Relaxed structures: Ti2N2O

One point defect at a time was put into Ti2N2O: N vacancy; O vacancy; N interstitial. The perfect cell has 30 atoms. Its lattice was held, and the atoms relaxed.

A neutral N vacancy in Ti2N2O (Cmc21), 30-atom cell, spin-polarized, relaxed in PBE:
29
Lattice="-5.0398 3.026 -5.4628 5.0398 3.026 -5.4628 0 -6.052 -5.4628" pbc="T T T"
O 0.027 1.164 -14.951
O 0.029 -1.037 -12.408
Ti -1.799 -0.932 -12.202
Ti 1.819 -0.897 -12.223
N -2.269 -0.713 -10.358
N 2.359 -0.622 -10.402
O -0.023 1.144 -9.595
Ti 3.24 -2.076 -9.456
Ti 1.788 0.937 -9.451
Ti -3.225 -2.107 -9.434
Ti -1.821 0.9 -9.446
N 2.694 -2.362 -7.638
N -2.358 0.578 -7.618
N 2.266 0.671 -7.611
N -2.694 3.664 -7.634
N 2.767 3.739 -7.589
O -0.039 -1.238 -6.897
Ti -1.806 -0.942 -6.654
Ti 1.772 -0.944 -6.723
Ti -3.239 2.072 -6.719
Ti 3.233 2.102 -6.726
N -2.306 -0.653 -4.858
N 2.269 -0.704 -4.891
N -2.757 2.369 -4.891
N 2.773 2.355 -4.883
O 0.021 1.186 -4.145
Ti 1.82 0.924 -3.994
Ti -1.787 0.969 -3.972
O -0.003 -1.141 -1.424

A neutral O vacancy in Ti2N2O (Cmc21), 30-atom cell, relaxed in PBE:
29
Lattice="-5.0398 3.026 -5.4628 5.0398 3.026 -5.4628 0 -6.052 -5.4628" pbc="T T T"
O 0 1.058 -15.129
O 0 -1.21 -12.345
Ti -1.807 -0.941 -12.181
Ti 1.807 -0.941 -12.181
N -2.299 -0.655 -10.347
N 2.299 -0.655 -10.347
O 0 1.211 -9.65
Ti -3.224 -2.104 -9.457
Ti 3.224 -2.104 -9.457
Ti -1.807 0.964 -9.462
Ti 1.807 0.964 -9.462
N -2.779 -2.336 -7.607
N 2.779 -2.336 -7.607
N -2.278 0.697 -7.622
N 2.278 0.697 -7.622
N -2.855 3.725 -7.6
N 2.855 3.725 -7.6
O 0 -1.198 -7.024
Ti -1.78 -0.923 -6.739
Ti 1.78 -0.923 -6.739
Ti -3.239 2.087 -6.683
Ti 3.239 2.087 -6.683
N -2.198 -0.668 -4.876
N 2.198 -0.668 -4.876
N -2.603 2.37 -4.887
N 2.603 2.37 -4.887
Ti -1.713 0.923 -3.972
Ti 1.713 0.923 -3.972
O 0 -1.264 -1.243

A neutral N interstitial in Ti2N2O (Cmc21), 30-atom cell, spin-polarized, relaxed in PBE:
31
Lattice="-5.0398 3.026 -5.4628 5.0398 3.026 -5.4628 0 -6.052 -5.4628" pbc="T T T"
O 0.117 1.259 -15.019
O -0.055 -1.192 -12.584
Ti 1.706 -0.95 -12.256
Ti -1.817 -1.001 -12.173
N 2.343 -1.141 -10.354
N 1.712 -0.038 -10.393
N -2.082 -0.676 -10.323
Ti -3.126 -2.042 -9.441
Ti -1.843 0.995 -9.439
O -0.164 1.75 -9.361
Ti 3.437 -2.341 -9.34
Ti 1.617 1.537 -9.192
N -2.605 -2.456 -7.659
N -2.4 0.596 -7.67
N 2.566 3.514 -7.718
N 2.731 -2.41 -7.572
N 2.28 0.665 -7.594
N -2.776 3.626 -7.6
O -0.04 -1.121 -6.962
Ti 1.754 -0.958 -6.748
Ti -1.828 -0.938 -6.726
Ti -3.258 2.035 -6.701
Ti 3.244 2.042 -6.692
N 2.09 -0.772 -4.884
N -2.271 -0.472 -4.93
N -2.728 2.424 -4.91
N 2.942 2.129 -4.794
O 0.03 1.342 -4.088
Ti 1.784 0.872 -3.961
Ti -1.765 1.055 -3.962
O -0.008 -1.176 -1.463
